Relaxed structures: Ga3AlSb4

In Ga3AlSb4, every Al atom was replaced by B or In. Each began in the structure of Ga3AlSb4, and the atoms and the lattice relaxed within its symmetry.

Ga3BSb4 (R3m), relaxed in PBEsol (VASP):
{"group": "R3m", "cell": {"a": 4.167, "c": 41.2}, "sites": [["B", "3a", 0, 0, 0.9991], ["Ga", "3a", 0, 0, 0.2537], ["Ga", "3a", 0, 0, 0.4998], ["Ga", "3a", 0, 0, 0.7459], ["Sb", "3a", 0, 0, 0.1899], ["Sb", "3a", 0, 0, 0.436], ["Sb", "3a", 0, 0, 0.6819], ["Sb", "3a", 0, 0, 0.9437]]}
